Orthorhombic MoAg from first principles

MoAg was modelled from WAg (Cmme; itself made from W by substitution) by replacing W by Mo.

VASP relaxed the cell in PBEsol, with PBE PAW potentials (Mo_sv, Ag), a 450 eV cutoff, Gaussian smearing of 0.1 eV. A copy was also relaxed with the machine-learned potential SevenNet-l3i5.

Computing times, on virtual CPUs of a shared server
Method | k-points | One run
PBEsol (VASP) | 16×16×4 | 98 s on 1 CPU
MS2 (VASP) | 16×16×4 | 1.9 min on 6 CPUs
SevenNet-l3i5 | n/a | under 1 s on 1 CPU
One run is the wall time to compute the 4-atom cell from scratch, at fixed geometry with those k-points, plus any analysis of its bands, orbitals and charges, which differs between methods.

A machine-learned potential finds that this structure, once disturbed, distorts and gains at least 7 meV per atom. The plasma energy is the unscreened one, from the bands' slopes on the Fermi surface, which was sampled on a fine grid of its own, and not on the k-mesh. It is not the plasmon's energy, which is shifted by transitions between bands. Among metals that have been measured, Drude fits to optical data mostly come within 10% of such values for simple and noble metals. They are up to about 40% lower for transition metals and their compounds, and lower still for strongly correlated ones. The mean over directions is a root mean square. The product ρλ of resistivity and mean free path follows from the Fermi surface alone, which was sampled on a fine grid of its own, and not on the k-mesh. It assumes one mean free path λ for all electrons, and gives neither ρ nor λ by itself. The smaller it is, the less resistivity a thin film's or wire's surfaces add. As a guide to real films it is rough: among metals that have been measured, fits to resistivity against thickness match it for some, and are larger for most, at times tenfold. The mean over directions is a harmonic one.

Property | Method and value
Formation energy (eV/atom) | PBEsol gives 0.247, SevenNet-l3i5 gives 0.244
Volume per atom (Å³) | PBEsol gives 16.00, SevenNet-l3i5 gives 16.82
Drude plasma energy (mean over directions), in eV | PBEsol gives 6.25
Resistivity times mean free path, ρλ (mean over directions), in 10⁻¹⁶ Ω m² | PBEsol gives 8.61

It has no band gap in PBEsol, and the states at the Fermi level are mainly Mo d.

At 0 K, PBEsol finds a vibration that is very soft or unstable. In PBEsol it is unstable against its elements.

The crystal is orthorhombic (Cmme). Its primitive cell in POSCAR format:
MoAg
1.0
1.5794 -2.2036 0
1.5794 2.2036 0
0 0 9.1971
Ag Mo
2 2
Direct
0.25 0.75 0.3724
0.75 0.25 0.6276
0.25 0.75 0.8851
0.75 0.25 0.1149